Crystal record: Ti2Mn4Al3 (P-3m1)

The starting structure is a calculated one from the Alexandria database (agm005629322).

PBEsol: plane-wave DFT (VASP), gave the structure
PET-OMat-S: machine-learned potential, relaxed for itself
SCAN: meta-GGA DFT (GPAW), at the PBEsol geometry

Computing times, on virtual CPUs of a shared Intel Xeon server
Method | k-points | One run
PBEsol (VASP) | 9×9×4 | not given
MN15-L (VASP) | 9×9×4 | not given
SCAN (GPAW) | 9×9×4 | 7 min on 8 CPUs
PET-OMat-S | n/a | under 1 s on 1 CPU
PBEsol+DMFT (w2dynamics) | 12×12×6 | not given
One run is the wall time to compute the 9-atom cell from scratch, at fixed geometry with those k-points, plus any analysis of its bands, orbitals and charges, which differs between methods. DMFT's k-points and times are for primitive cells, which can have fewer atoms, and one run covers its bands and all the iterations of its loop.

The formation energy's elemental references include antiferromagnetic fcc Mn. The anisotropy is the energy with the spins across an axis, as a mean over such directions, less that with them along it. Here that axis is the crystal's main axis of symmetry. It is the spin-orbit part alone, with no dipolar or shape energy, for a perfectly ordered crystal at 0 K, from the magnetic force theorem on a finer k-mesh than the one listed (in the first method, 18×18×9). In tests on 17 metals, PBEsol gave the measured sign for 16, but came within a factor of two for only 10. Bulk Ti2Mn4Al3 was computed with parallel spins. At its relaxed geometry under PBEsol, the lower of two antiparallel starts ends within 15 meV per magnetic atom, so the true order is left open.

Trigonal, P-3m1 (No. 164), with a = 4.171 Å, c = 7.601 Å
Al 1a (0, 0, 0), 2d (2/3, 1/3, 0.428)
Ti 2d (1/3, 2/3, 0.217)
Mn 2c (0, 0, 0.353), 2d (2/3, 1/3, 0.105)

Property | PBEsol | PET-OMat-S | SCAN
Formation energy (eV/atom) | −0.335 | −0.333 | n/a
Spin moment per atom (μB) | 0.33 | n/a | 0.33
Volume per atom (Å³) | 12.73 | 13.10 | n/a
Magnetocrystalline anisotropy (positive for an easy axis), in meV/atom | 0.024 | n/a | n/a

It has no band gap in PBEsol, and the states at the Fermi level are mainly Mn d. Dynamical mean-field theory (PBEsol+DMFT in w2dynamics; U = 6 eV and J = 0.76 eV on Mn d; U = 3.7 eV and J = 0.57 eV on Ti d) describes the paramagnet at 600 K. Such results depend on U and J. The paramagnet is a metal whose quasiparticles are damped, so its mass enhancement is rough. It has a mass enhancement of 2.1 and unscreened d moments of up to 1.2 μB.

At 0 K, PET-OMat-S finds no imaginary vibration in a supercell of 36 atoms.